Crystal record: In2MnZr2Se6 (C2/m)

The starting structure is a calculated one from the Alexandria database (agm004585046).

How was it computed?
Structure relaxed by r2SCAN in the program VASP. Also run on that structure: the hybrid HSE06 (VASP). Relaxed separately: PBEsol (VASP) and the machine-learned potential SevenNet-0.

Computing times, on virtual CPUs of a shared Intel Xeon server
Method | k-points | One run
r2SCAN (VASP) | 5×5×3 | not given
r2SCAN (GPAW) | 5×5×3 | 9.6 min on 8 CPUs
PBEsol (VASP) | 5×5×3 | not given
HSE06 (VASP) | 3×3×2 | not given
SevenNet-0 | n/a | under 1 s on 1 CPU
PBEsol+DMFT (w2dynamics) | 6×6×4 | not given
One run is the wall time to compute the 11-atom cell from scratch, at fixed geometry with those k-points, plus any analysis of its bands, orbitals and charges, which differs between methods. DMFT's k-points and times are for primitive cells, which can have fewer atoms, and one run covers its bands and all the iterations of its loop.

The formation energy's elemental references include antiferromagnetic fcc Mn. The spins were started parallel, and another order may lie lower.

Where are the atoms?
The crystal is monoclinic (C2/m). Its primitive cell in extended XYZ format, in Å:
11
Lattice="3.3422 -5.7964 0.0093 3.3422 5.7964 0.0093 -2.2313 0 7.651" pbc="T T T"
Mn 0 0 0
Se 0.004 0 6.133
Se 4.449 0 1.537
Se 1.129 1.962 1.561
Se 3.324 -1.962 6.109
Se 3.324 1.962 6.109
Se 1.129 -1.962 1.561
Zr 3.342 -1.938 0.009
Zr 3.342 1.938 0.009
In 2.227 -3.874 3.835
In 2.227 3.874 3.835

Zr has 6 Se at 2.70 Å; Mn has 6 Se at 2.70 to 2.75 Å; In has 6 Se at 3.17 to 3.21 Å.

What does the calculation predict?
Property | Method and value
Band gap (eV) | r2SCAN gives 0.24, HSE06 gives 0.55, PBEsol gives 0.00
Formation energy (eV/atom) | r2SCAN gives −1.118, PBEsol gives −0.853, SevenNet-0 gives −0.892
Spin moment per atom (μB) | r2SCAN gives 0.45, HSE06 gives 0.45, PBEsol gives 0.44
Volume per atom (Å³) | r2SCAN gives 26.97, PBEsol gives 25.17, SevenNet-0 gives 27.35

The r2SCAN gap is so narrow that the bands may be crossed or inverted. Dynamical mean-field theory (PBEsol+DMFT in w2dynamics; U = 6 eV and J = 0.76 eV on Mn d; a static U of 3 eV on Se p) describes the paramagnet at 600 K. Such results depend on U and J, and a gap is typically 0.6 eV off. The paramagnet is an insulator, whose states are 4% Mn d just below the gap and 2% just above. It has a gap of about 0.4 eV and unscreened d moments of up to 4.8 μB.

What is known of its stability?
At 0 K, SevenNet-0 finds almost no stiffness against one strain.